Crystal record: Na2LaSbTe2S2 (P2/m)

This crystal was modelled from Na2LaSbTe4 (P2/m) by replacing 50% of the Te by S in an ordered pattern.

Our DFT code relaxed the cell in r2SCAN, with our DFT code's soft PAW datasets, plane waves to 500 eV, Gaussian smearing of 0.02 eV. A copy was also relaxed with the hybrid HSE06 (our DFT code) and PBEsol (our DFT code).

Computing times, on virtual CPUs of a shared AMD EPYC server
Method | k-points | One run
r2SCAN (our DFT code) | 3×6×3 | 48 s on 1 CPU
PBEsol (our DFT code) | 3×6×3 | 30 s on 1 CPU
r2SCAN+D3(BJ)-ATM (our DFT code) | 3×6×3 | 27 s on 1 CPU
TASK (VASP) | 3×6×3 | not given
HSE06 (our DFT code) | 2×4×2 | 55 s on 1 CPU
HSEsol (our DFT code) | 2×4×2 | 66 s on 1 CPU
One run is the wall time to compute the 8-atom cell from scratch, at fixed geometry with those k-points, plus any analysis of its bands, orbitals and charges, which differs between methods. Semilocal runs correct the energies, forces and stresses of HSE06 (our DFT code) and HSEsol (our DFT code) for a coarse k-mesh, and a single run's time leaves them out.

A machine-learned potential finds that this structure, once disturbed, distorts and gains at least 13 meV per atom. Spin-orbit coupling is left out of the properties listed below, though the crystal holds Sb and Te. The formation energy's elemental references include the S8 molecule. The HSE06 k-mesh is coarse, which can put its gap about 0.05 eV off.

The crystal is monoclinic (P2/m). Its primitive cell in fractional coordinates:
a, b, c = 7.544, 4.31, 7.701 Å; α, β, γ = 90°, 110.34°, 90°
Na 0 0 0
Na 0.5 0.5 0
Sb 0.5 0 0.5
S 0.2498 0 0.6996
S 0.7502 0 0.3004
Te 0.2597 0.5 0.2447
Te 0.7403 0.5 0.7553
La 0 0.5 0.5

Property | Method and value
Band gap (eV) | r2SCAN gives 1.44, HSE06 gives 1.65, PBEsol gives 1.16
Formation energy (eV/atom) | r2SCAN gives −1.244, HSE06 gives −1.181, PBEsol gives −1.057
Volume per atom (Å³) | r2SCAN gives 29.35, HSE06 gives 29.26, PBEsol gives 28.52
Bulk modulus (GPa) | r2SCAN gives 33, HSE06 gives 33, PBEsol gives 33
Harmonic-mean electron mass (m_e) | PBEsol gives 0.211
Long-wavelength refractive index | PBEsol gives 3.01

In r2SCAN the gap is indirect; the valence edge is mainly Te p.

At 0 K, PBEsol finds it unstable, with imaginary vibration at the zone centre (down to 83i cm⁻¹).